Monoclinic LaSb3O8 from first principles

LaSb3O8 was derived from LaBi3O8 (Cm; itself made from LaTaO4 by substitution) by replacing Bi by Sb.

The geometry is from PBEsol (VASP, 520 eV cutoff) under symmetry constraints. Single-point runs followed with the hybrid HSE06@PBE (GPAW). Values from the machine-learned potential MACE-MPA-0 follow a separate relaxation.

Computing times, on virtual CPUs of a shared AMD EPYC server
Method | k-points | One run
PBEsol (VASP) | 6×6×4 | not given
TPSS (VASP) | 6×6×4 | not given
HSE06@PBE (GPAW) | 3×3×2 | 5.1 min on 4 CPUs
MACE-MPA-0 | n/a | under 1 s on 1 CPU
One run is the wall time to compute the 12-atom cell from scratch, at fixed geometry with those k-points, plus any analysis of its bands, orbitals and charges, which differs between methods.

A machine-learned potential finds that this structure, once disturbed, distorts and gains at least 39 meV per atom.

data_LaSb3O8
_symmetry_space_group_name_H-M 'Cm'
_symmetry_Int_Tables_number 8
_cell_length_a 14.664
_cell_length_b 3.963
_cell_length_c 5.476
_cell_angle_alpha 90
_cell_angle_beta 91.46
_cell_angle_gamma 90
loop_
_atom_site_label
_atom_site_fract_x
_atom_site_fract_y
_atom_site_fract_z
O1 0.0978 0 0.2648
O2 0.9063 0 0.7521
O3 0.536 0 0.9385
O4 0.4709 0 0.4494
O5 0.3011 0 0.548
O6 0.6998 0 0.0911
O7 0.3259 0 0.0427
O8 0.677 0 0.5591
La1 0.1733 0 0.8272
Sb1 0.8144 0 0.3304
Sb2 0.4126 0 0.7769
Sb3 0.5849 0 0.2867

Method | Band gap (eV) | Formation energy (eV/atom) | Volume per atom (Å³) | Harmonic-mean hole mass (m_e)
PBEsol | 1.46 | −1.909 | 13.25 | 2.14
HSE06@PBE | 2.59 | n/a | n/a | n/a
MACE-MPA-0 | n/a | −1.988 | 13.80 | n/a

In PBEsol the gap is indirect; the valence edge is mainly O p and Sb s; the conduction edge is mainly O p and Sb s.

At 0 K, MACE-MPA-0 finds it unstable, with imaginary vibration at the zone centre (down to 67i cm⁻¹).